Relaxed structures: BaMnSb2

In BaMnSb2 at 8 GPa, every Ba atom was replaced by Ca or Sr. Each began in the structure of BaMnSb2, and the atoms and the lattice relaxed at 8 GPa within its symmetry.

BaMnSb2 (I-4m2), at 8 GPa, spin-polarized, relaxed in r2SCAN (VASP):
{"group": "I-4m2", "cell": {"a": 4.301, "c": 23.122}, "sites": [["Ba", "4e", 0, 0, 0.1148], ["Mn", "2c", 0, 0.5, 0.25], ["Mn", "2d", 0, 0.5, 0.75], ["Sb", "4e", 0, 0, 0.3195], ["Sb", "4f", 0, 0.5, 0.5]]}

BaMnSb2 (I-4m2), at 8 GPa, spin-polarized, relaxed in PBEsol (Quantum ESPRESSO):
{"group": "I-4m2", "cell": {"a": 4.223, "c": 22.543}, "sites": [["Ba", "4e", 0, 0, 0.1166], ["Mn", "2c", 0, 0.5, 0.25], ["Mn", "2d", 0, 0.5, 0.75], ["Sb", "4e", 0, 0, 0.3184], ["Sb", "4f", 0, 0.5, 0.0001]]}

CaMnSb2 (I4/mmm), at 8 GPa, spin-polarized, relaxed in r2SCAN (VASP):
{"group": "I4/mmm", "cell": {"a": 4.197, "c": 20.605}, "sites": [["Ca", "4e", 0, 0, 0.1165], ["Mn", "4d", 0, 0.5, 0.25], ["Sb", "4c", 0, 0.5, 0], ["Sb", "4e", 0, 0, 0.331]]}

CaMnSb2 (I4/mmm), at 8 GPa, spin-polarized, relaxed in PBEsol (Quantum ESPRESSO):
{"group": "I4/mmm", "cell": {"a": 4.155, "c": 19.527}, "sites": [["Ca", "4e", 0, 0, 0.1207], ["Mn", "4d", 0, 0.5, 0.25], ["Sb", "4c", 0, 0.5, 0], ["Sb", "4e", 0, 0, 0.331]]}

SrMnSb2 (I-4m2), at 8 GPa, spin-polarized, relaxed in r2SCAN (VASP):
{"group": "I-4m2", "cell": {"a": 4.261, "c": 21.663}, "sites": [["Mn", "2c", 0, 0.5, 0.25], ["Mn", "2d", 0, 0.5, 0.75], ["Sb", "4e", 0, 0, 0.3255], ["Sb", "4f", 0, 0.5, 0.5], ["Sr", "4e", 0, 0, 0.1158]]}

SrMnSb2 (started in I-4m2), at 8 GPa, spin-polarized, relaxed in PBEsol (Quantum ESPRESSO):
{"group": "I4/mmm", "cell": {"a": 4.211, "c": 20.671}, "sites": [["Mn", "4d", 0, 0.5, 0.25], ["Sb", "4c", 0, 0.5, 0], ["Sb", "4e", 0, 0, 0.3252], ["Sr", "4e", 0, 0, 0.119]]}
